Relaxed structures: TaNbC2

The Nb and Ta atoms of TaNbC2 were arranged in different patterns on the sites that they share. All patterns used one cell of 16 atoms with 8 of these sites, and the atoms and the lattice relaxed.

TaNbC2 (P-6m2), P-6m2 order with 25% unlike pairs, relaxed in PBE (GPAW):
{"group": "P-6m2", "cell": {"a": 3.053, "c": 5.747}, "sites": [["C", "2h", "1/3", "2/3", 0.2494], ["Nb", "1b", 0, 0, 0.5], ["Ta", "1a", 0, 0, 0]]}

TaNbC2 (Ama2), relaxed in PBE (GPAW):
{"group": "Ama2", "cell": {"a": 5.747, "b": 6.106, "c": 10.574}, "sites": [["C", "4a", 0, 0, 0.3329], ["C", "4a", 0, 0, 0.8337], ["C", "8c", 0.0003, 0.2511, 0.5833], ["Nb", "4b", 0.25, 0.2498, 0.2497], ["Nb", "4b", 0.25, 0.4992, 0.9999], ["Ta", "4b", 0.25, 0.0009, 0.0001], ["Ta", "4b", 0.25, 0.2503, 0.7503]]}

TaNbC2 (P-6m2), P-6m2 order with 62% unlike pairs, relaxed in PBE (GPAW):
{"group": "P-6m2", "cell": {"a": 6.106, "c": 5.746}, "sites": [["C", "2i", "2/3", "1/3", 0.2509], ["C", "6n", 0.1667, 0.3333, 0.2502], ["Nb", "1d", "1/3", "2/3", 0.5], ["Nb", "3j", 0.3345, 0.1673, 0], ["Ta", "1c", "1/3", "2/3", 0], ["Ta", "3k", 0.3324, 0.1662, 0.5]]}
